Hexagonal Sr2NiSi3 from first principles

This crystal was derived from Ba2NiSi3 (P-62m) by replacing Ba by Sr.

r2SCAN: meta-GGA DFT (VASP), gave the structure
PBEsol: plane-wave DFT (VASP), relaxed for itself
PET-OMat-S: machine-learned potential, relaxed for itself

Computing times, on virtual CPUs of a shared Intel Xeon server
Method | k-points | One run
r2SCAN (VASP) | 3×3×8 | not given
r2SCAN (GPAW) | 3×3×8 | 9.2 min on 8 CPUs
PBEsol (VASP) | 3×3×8 | not given
PET-OMat-S | n/a | under 1 s on 1 CPU
One run is the wall time to compute the 18-atom cell from scratch, at fixed geometry with those k-points, plus any analysis of its bands, orbitals and charges, which differs between methods.

The properties listed below are for a state with no moment on Ni. The density of states is a broadened average over interpolated bands, and can be 20% or more from the value at the Fermi level itself.

Formation energy (eV/atom): r2SCAN gives −0.528, PBEsol gives −0.526, PET-OMat-S gives −0.457
Volume per atom (Å³): r2SCAN gives 22.02, PBEsol gives 21.30, PET-OMat-S gives 22.17
Bulk modulus (GPa): PET-OMat-S gives 53
Density of states within 0.4 eV of E_F (states/eV per atom): r2SCAN gives 0.31, PBEsol gives 0.35

It has no band gap in r2SCAN, and the states at the Fermi level are mainly Ni d, Si p and Sr d.

A sample of this composition has been made, with a cell that fits P6/mmm (quoted by Nentwich et al., 2020).

At 0 K, PET-OMat-S finds no imaginary vibration in a supercell of 72 atoms.

The crystal is hexagonal, P-62m (No. 189), with a = 10.937 Å, c = 3.826 Å. Its sites are Si 3g (0, 0.1288, 1/2), 6k (0.3154, 0.5311, 1/2); Ni 1a (0, 0, 0), 2c (1/3, 2/3, 0); Sr 3f (0, 0.7165, 0), 3f (0, 0.3837, 0).